Monoclinic Cs2Rb2HFBr2 from first principles

Cs2Rb2HFBr2 was modelled from Rb4HClBr2 (P2/m) by replacing Cl by F, then replacing 50% of the Rb by Cs in an ordered pattern.

Method
The geometry is from r2SCAN (our DFT code, 500 eV cutoff) under symmetry constraints. Single-point runs followed with the hybrid HSE06 (VASP). Values from PBEsol (our DFT code) follow a separate relaxation.

Computing times, on virtual CPUs of a shared AMD EPYC server
Method | k-points | One run
r2SCAN (our DFT code) | 4×6×4 | 66 s on 1 CPU
PBEsol (our DFT code) | 4×6×4 | 39 s on 1 CPU
r2SCAN+D3(BJ) (our DFT code) | 4×6×4 | 2 min on 2 CPUs
DD-RSH-CAM (our DFT code) | 2×3×2 | 70 s on 1 CPU
HSE06 (VASP) | 2×3×2 | not given
One run is the wall time to compute the 8-atom cell from scratch, at fixed geometry with those k-points, plus any analysis of its bands, orbitals and charges, which differs between methods. One run of DD-RSH-CAM (our DFT code) leaves out the run for its permittivity.

A machine-learned potential finds that this structure, once disturbed, distorts and gains at least 7 meV per atom. The formation energy's elemental references include the Br2 molecule.

Structure
The crystal is monoclinic (P2/m). Its primitive cell in extended XYZ format, in Å:
8
Lattice="7.9688 0 0.0114 0 4.6399 0 -2.6301 0 7.6653" pbc="T T T"
H 0 0 0
F 3.984 2.32 0.006
Br -1.315 2.32 3.833
Br 2.669 0 3.838
Rb 0.067 0 6.013
Rb 5.271 0 1.663
Cs 1.429 2.32 1.522
Cs 3.91 2.32 6.155

Properties
Property | Method and value
Band gap (eV) | r2SCAN gives 3.81, HSE06 gives 4.42, PBEsol gives 3.30
Formation energy (eV/atom) | r2SCAN gives −1.778, PBEsol gives −1.609
Volume per atom (Å³) | r2SCAN gives 35.44, PBEsol gives 34.16
Bulk modulus (GPa) | PBEsol gives 13

In r2SCAN the gap is indirect; the valence edge is mainly H s. The hybrid DD-RSH-CAM in our DFT code disagrees on the band gap, giving 6.39 eV. The machine-learned potential SevenNet-0 disagrees on the volume per atom, giving 38.04 Å³.

Stability
At 0 K, r2SCAN finds it unstable, with imaginary vibration at the zone centre (down to 31i cm⁻¹).